Relaxed structures: Nb2C

In strained Nb2C, one C atom in 9 was replaced by B or P. All runs used one cell of 27 atoms, in which the atoms and the lattice normal to the strained plane relaxed.

Nb2C (P-3m1), under -1% of biaxial strain in the (0001) plane, relaxed in PBEsol:
{"group": "P-3m1", "cell": {"a": 3.079, "c": 4.975}, "sites": [["C", "1a", 0, 0, 0], ["Nb", "2d", "1/3", "2/3", 0.251]]}

B substituting for C in Nb2C (P-3m1), under -1% of biaxial strain in the (0001) plane, 1 in 9, relaxed in PBEsol:
{"group": "R-3m", "cell": {"a": 9.237, "c": 14.957}, "sites": [["B", "3a", 0, 0, 0], ["C", "6c", 0, 0, 0.3345], ["C", "18f", 0, 0.3334, 0], ["Nb", "18h", 0.1079, 0.554, 0.5814], ["Nb", "18h", 0.11, 0.555, 0.2494], ["Nb", "18h", 0.1107, 0.2214, 0.2505]]}

P substituting for C in Nb2C (P-3m1), under -1% of biaxial strain in the (0001) plane, 1 in 9, relaxed in PBEsol:
{"group": "R-3m", "cell": {"a": 9.237, "c": 15.088}, "sites": [["C", "6c", 0, 0, 0.3341], ["C", "18f", 0, 0.3348, 0], ["Nb", "18h", 0.0969, 0.5485, 0.5791], ["Nb", "18h", 0.1109, 0.2218, 0.2511], ["Nb", "18h", 0.1111, 0.2222, 0.5829], ["P", "3a", 0, 0, 0]]}
